Computed properties of InSb2S (P-1)

This crystal was modelled from InSb2Se (P-1) by replacing Se by S.

Structure relaxed by PBEsol in our DFT code.

Computing times, on virtual CPUs of a shared AMD EPYC server
Method | k-points | One run
PBEsol (our DFT code) | 7×4×3 | 55 s on 1 CPU
MVS (VASP) | 7×4×3 | not given
HSE06 (VASP) | 4×2×2 | not given
One run is the wall time to compute the 8-atom cell from scratch, at fixed geometry with those k-points, plus any analysis of its bands, orbitals and charges, which differs between methods.

The cell's proportions changed by 38% as it relaxed. The formation energy's elemental references include the S8 molecule.

The crystal is triclinic (P-1). Its primitive cell in extended XYZ format, in Å:
8
Lattice="4.0219 0.5433 -0.0668 1.258 6.7935 0.8804 1.937 1.9331 8.3243" pbc="T T T"
S 2.456 5.426 1.158
S 4.761 3.844 7.98
In 0.915 1.051 1.184
In 6.302 8.218 7.954
Sb 4.724 3.819 3.035
Sb 2.493 5.451 6.103
Sb 2.883 2.531 4.794
Sb 4.334 6.739 4.344

In has 3 S at 2.59 to 2.60 and 3 Sb at 2.94 to 3.42 Å.

Property | PBEsol
Formation energy (eV/atom) | −0.187
Volume per atom (Å³) | 27.07
Bulk modulus (GPa) | 26
Shear modulus (GPa) | 17
Debye temperature from elasticity (K) | 187
Highest TO phonon at Γ (cm⁻¹) | 245

It has no band gap in PBEsol. Local-orbital vdW-DF in the program SIESTA has no result, as its relaxation didn't settle in 14 steps. r2SCAN in the program VASP has no result, as it relaxes the crystal to another structure.

At 0 K, PBEsol finds no imaginary vibration at the zone centre.